Relaxed structures: SnSi3O8

A uniaxial stress strained SnSi3O8 along [010]. Positive strain is tensile. Indices refer to the conventional cell of the ordered crystal (C2/m). On the tetragonal axes of the simpler crystal in which Si and Sn aren't told apart, [010] is of the type <001>. The atoms and the rest of the lattice relaxed, so that the only stress is the imposed one.

SnSi3O8 (C2/m), -1% uniaxial strain along [010], relaxed in PBEsol (VASP):
{"group": "C2/m", "cell": {"a": 8.603, "b": 5.624, "c": 4.374, "beta": 91.56}, "sites": [["O", "4i", 0.1531, 0, 0.1509], ["O", "4i", 0.158, 0.5, 0.2077], ["O", "8j", 0.1031, 0.2784, 0.7034], ["Si", "2d", 0, 0.5, 0.5], ["Si", "4e", 0.25, 0.25, 0], ["Sn", "2c", 0, 0, 0.5]]}

SnSi3O8 (C2/m), -2% uniaxial strain along [010], relaxed in PBEsol (VASP):
{"group": "C2/m", "cell": {"a": 8.629, "b": 5.568, "c": 4.389, "beta": 91.48}, "sites": [["O", "4i", 0.153, 0, 0.1511], ["O", "4i", 0.158, 0.5, 0.2063], ["O", "8j", 0.1034, 0.2785, 0.7029], ["Si", "2d", 0, 0.5, 0.5], ["Si", "4e", 0.25, 0.25, 0], ["Sn", "2c", 0, 0, 0.5]]}

SnSi3O8 (C2/m), -3% uniaxial strain along [010], relaxed in PBEsol (VASP):
{"group": "C2/m", "cell": {"a": 8.659, "b": 5.511, "c": 4.403, "beta": 91.4}, "sites": [["O", "4i", 0.1529, 0, 0.1515], ["O", "4i", 0.1582, 0.5, 0.2051], ["O", "8j", 0.1035, 0.2787, 0.7027], ["Si", "2d", 0, 0.5, 0.5], ["Si", "4e", 0.25, 0.25, 0], ["Sn", "2c", 0, 0, 0.5]]}

SnSi3O8 (C2/m), -3% uniaxial strain along [010], other dimensions held, relaxed in PBEsol (VASP):
{"group": "C2/m", "cell": {"a": 8.576, "b": 5.511, "c": 4.359, "beta": 91.63}, "sites": [["O", "4i", 0.1522, 0, 0.1509], ["O", "4i", 0.1577, 0.5, 0.2068], ["O", "8j", 0.104, 0.2789, 0.7034], ["Si", "2d", 0, 0.5, 0.5], ["Si", "4e", 0.25, 0.25, 0], ["Sn", "2c", 0, 0, 0.5]]}
